Relaxed structures: CaMg2S3

Films of CaMg2S3 with (010) faces were cut to different thicknesses. Each has the bulk's composition, and bare surfaces. The in-plane lattice was held at the bulk's, and all atoms relaxed.

The (010) surface of CaMg2S3 (Immm), 5.4 Å film, relaxed in HSE06:
12
Lattice="11.3605 0 0 0 3.7745 0 0 0 15.6998" pbc="T T F"
S 3.608 0 6.383
S 7.752 0 6.383
Ca 5.68 1.887 6.415
S 0 0 6.538
Mg 1.84 1.887 6.792
Mg 9.52 1.887 6.792
Mg 3.84 0 8.908
Mg 7.52 0 8.908
S 5.68 1.887 9.162
Ca 0 0 9.285
S 2.072 1.887 9.317
S 9.289 1.887 9.317

The (010) surface of CaMg2S3 (Immm), 5.4 Å film, relaxed in PBEsol:
12
Lattice="11.295 0 0 0 3.7584 0 0 0 15.6998" pbc="T T F"
S 3.598 0 6.384
S 7.697 0 6.384
Ca 5.648 1.879 6.432
S 0 0 6.539
Mg 1.833 1.879 6.791
Mg 9.462 1.879 6.791
Mg 3.815 0 8.908
Mg 7.48 0 8.908
S 5.648 1.879 9.161
Ca 0 0 9.268
S 2.05 1.879 9.316
S 9.245 1.879 9.316

The (010) surface of CaMg2S3 (Immm), 5.4 Å film, relaxed in r2SCAN:
12
Lattice="11.3736 0 0 0 3.7788 0 0 0 15.6998" pbc="T T F"
S 3.615 0 6.384
S 7.758 0 6.384
Ca 5.687 1.889 6.409
S 0 0 6.541
Mg 1.843 1.889 6.785
Mg 9.531 1.889 6.785
Mg 3.844 0 8.915
Mg 7.53 0 8.915
S 5.687 1.889 9.159
Ca 0 0 9.291
S 2.072 1.889 9.315
S 9.302 1.889 9.315

The (010) surface of CaMg2S3 (Immm), 8.1 Å film, relaxed in HSE06:
18
Lattice="11.3605 0 0 0 3.7745 0 0 0 18.3997" pbc="T T F"
S 0 0 6.4
S 3.627 0 6.495
S 7.734 0 6.495
Ca 5.68 1.887 6.474
Mg 1.854 1.887 6.668
Mg 9.506 1.887 6.668
Ca 0 0 9.2
Mg 3.801 0 9.2
Mg 7.559 0 9.2
S 2.022 1.887 9.2
S 5.68 1.887 9.2
S 9.339 1.887 9.2
Mg 1.854 1.887 11.732
Mg 9.506 1.887 11.732
S 3.627 0 11.905
S 7.734 0 11.905
Ca 5.68 1.887 11.925
S 0 0 12

The (010) surface of CaMg2S3 (Immm), 8.1 Å film, relaxed in PBEsol:
18
Lattice="11.295 0 0 0 3.7584 0 0 0 18.3997" pbc="T T F"
S 0 0 6.408
S 3.617 0 6.512
S 7.678 0 6.512
Ca 5.648 1.879 6.496
Mg 1.842 1.879 6.675
Mg 9.453 1.879 6.675
Ca 0 0 9.2
Mg 3.781 0 9.2
Mg 7.514 0 9.2
S 2 1.879 9.2
S 5.648 1.879 9.2
S 9.295 1.879 9.2
Mg 1.842 1.879 11.724
Mg 9.453 1.879 11.724
S 3.617 0 11.888
S 7.678 0 11.888
Ca 5.648 1.879 11.904
S 0 0 11.992

The (010) surface of CaMg2S3 (Immm), 8.1 Å film, relaxed in r2SCAN:
18
Lattice="11.3736 0 0 0 3.7788 0 0 0 18.3997" pbc="T T F"
S 0 0 6.399
S 3.634 0 6.492
S 7.739 0 6.492
Ca 5.687 1.889 6.468
Mg 1.857 1.889 6.664
Mg 9.516 1.889 6.664
Ca 0 0 9.2
Mg 3.807 0 9.2
Mg 7.567 0 9.2
S 2.021 1.889 9.2
S 5.687 1.889 9.2
S 9.353 1.889 9.2
Mg 1.857 1.889 11.736
Mg 9.516 1.889 11.736
S 3.634 0 11.908
S 7.739 0 11.908
Ca 5.687 1.889 11.932
S 0 0 12.001

The (010) surface of CaMg2S3 (Immm), 10.8 Å film, relaxed in HSE06:
24
Lattice="11.3605 0 0 0 3.7745 0 0 0 21.0995" pbc="T T F"
S 0 0 6.429
Ca 5.68 1.887 6.421
S 3.617 0 6.457
S 7.743 0 6.457
Mg 1.843 1.887 6.713
Mg 9.518 1.887 6.713
Mg 3.789 0 9.088
Mg 7.572 0 9.088
S 5.68 1.887 9.132
Ca 0 0 9.216
S 2.03 1.887 9.254
S 9.33 1.887 9.254
S 3.65 0 11.846
S 7.711 0 11.846
Ca 5.68 1.887 11.884
S 0 0 11.968
Mg 1.892 1.887 12.012
Mg 9.469 1.887 12.012
Mg 3.837 0 14.386
Mg 7.523 0 14.386
S 2.063 1.887 14.643
S 9.298 1.887 14.643
Ca 0 0 14.678
S 5.68 1.887 14.671

The (010) surface of CaMg2S3 (Immm), 10.8 Å film, relaxed in PBEsol:
24
Lattice="11.295 0 0 0 3.7584 0 0 0 21.0995" pbc="T T F"
S 0 0 6.447
S 3.607 0 6.485
S 7.688 0 6.485
Ca 5.648 1.879 6.454
Mg 1.833 1.879 6.734
Mg 9.462 1.879 6.734
Mg 3.773 0 9.107
Mg 7.522 0 9.107
S 5.648 1.879 9.143
Ca 0 0 9.22
S 2.008 1.879 9.272
S 9.287 1.879 9.272
S 3.639 0 11.827
S 7.656 0 11.827
Ca 5.648 1.879 11.88
S 0 0 11.956
Mg 1.875 1.879 11.992
Mg 9.42 1.879 11.992
Mg 3.814 0 14.365
Mg 7.481 0 14.365
Ca 0 0 14.645
S 2.041 1.879 14.614
S 9.254 1.879 14.614
S 5.648 1.879 14.652

The (010) surface of CaMg2S3 (Immm), 10.8 Å film, relaxed in r2SCAN:
24
Lattice="11.3736 0 0 0 3.7788 0 0 0 21.0995" pbc="T T F"
S 0 0 6.427
Ca 5.687 1.889 6.415
S 3.624 0 6.457
S 7.749 0 6.457
Mg 1.846 1.889 6.706
Mg 9.527 1.889 6.706
Mg 3.794 0 9.095
Mg 7.579 0 9.095
S 5.687 1.889 9.13
Ca 0 0 9.214
S 2.028 1.889 9.252
S 9.346 1.889 9.252
S 3.659 0 11.848
S 7.715 0 11.848
Ca 5.687 1.889 11.885
S 0 0 11.969
Mg 1.892 1.889 12.005
Mg 9.481 1.889 12.005
Mg 3.84 0 14.394
Mg 7.533 0 14.394
S 2.062 1.889 14.643
S 9.311 1.889 14.643
Ca 0 0 14.684
S 5.687 1.889 14.673

The (010) surface of CaMg2S3 (Immm), 13.5 Å film, relaxed in HSE06:
30
Lattice="11.3605 0 0 0 3.7745 0 0 0 23.7994" pbc="T T F"
S 0 0 6.399
Ca 5.68 1.887 6.432
S 3.622 0 6.463
S 7.739 0 6.463
Mg 1.855 1.887 6.689
Mg 9.506 1.887 6.689
Mg 3.798 0 9.125
Mg 7.562 0 9.125
S 5.68 1.887 9.147
Ca 0 0 9.174
S 2.035 1.887 9.233
S 9.326 1.887 9.233
S 0 0 11.9
S 3.652 0 11.9
S 7.709 0 11.9
Mg 1.908 1.887 11.9
Ca 5.68 1.887 11.9
Mg 9.453 1.887 11.9
Ca 0 0 14.625
S 2.035 1.887 14.567
S 9.326 1.887 14.567
Mg 3.798 0 14.674
Mg 7.562 0 14.674
S 5.68 1.887 14.653
Mg 1.855 1.887 17.111
Mg 9.506 1.887 17.111
S 3.622 0 17.336
S 7.739 0 17.336
S 0 0 17.4
Ca 5.68 1.887 17.367

The (010) surface of CaMg2S3 (Immm), 13.5 Å film, relaxed in PBEsol:
30
Lattice="11.295 0 0 0 3.7584 0 0 0 23.7994" pbc="T T F"
S 0 0 6.425
S 3.612 0 6.501
S 7.683 0 6.501
Ca 5.648 1.879 6.473
Mg 1.844 1.879 6.718
Mg 9.451 1.879 6.718
Ca 0 0 9.188
Mg 3.78 0 9.153
Mg 7.515 0 9.153
S 5.648 1.879 9.167
S 2.013 1.879 9.257
S 9.282 1.879 9.257
S 0 0 11.9
S 3.64 0 11.9
S 7.655 0 11.9
Mg 1.885 1.879 11.9
Ca 5.648 1.879 11.9
Mg 9.41 1.879 11.9
S 2.013 1.879 14.542
S 9.282 1.879 14.542
Ca 0 0 14.612
Mg 3.78 0 14.646
Mg 7.515 0 14.646
S 5.648 1.879 14.633
Mg 1.844 1.879 17.082
Mg 9.451 1.879 17.082
S 3.612 0 17.298
S 7.683 0 17.298
Ca 5.648 1.879 17.326
S 0 0 17.375

The (010) surface of CaMg2S3 (Immm), 13.5 Å film, relaxed in r2SCAN:
30
Lattice="11.3736 0 0 0 3.7788 0 0 0 23.7994" pbc="T T F"
S 0 0 6.396
Ca 5.687 1.889 6.424
S 3.629 0 6.459
S 7.745 0 6.459
Mg 1.858 1.889 6.681
Mg 9.516 1.889 6.681
Mg 3.803 0 9.127
Mg 7.57 0 9.127
S 5.687 1.889 9.143
Ca 0 0 9.172
S 2.033 1.889 9.23
S 9.34 1.889 9.23
S 0 0 11.9
S 3.66 0 11.9
S 7.713 0 11.9
Mg 1.908 1.889 11.9
Ca 5.687 1.889 11.9
Mg 9.465 1.889 11.9
Ca 0 0 14.627
S 2.033 1.889 14.569
S 9.34 1.889 14.569
Mg 3.803 0 14.672
Mg 7.57 0 14.672
S 5.687 1.889 14.656
Mg 1.858 1.889 17.119
Mg 9.516 1.889 17.119
S 3.629 0 17.34
S 7.745 0 17.34
S 0 0 17.404
Ca 5.687 1.889 17.376
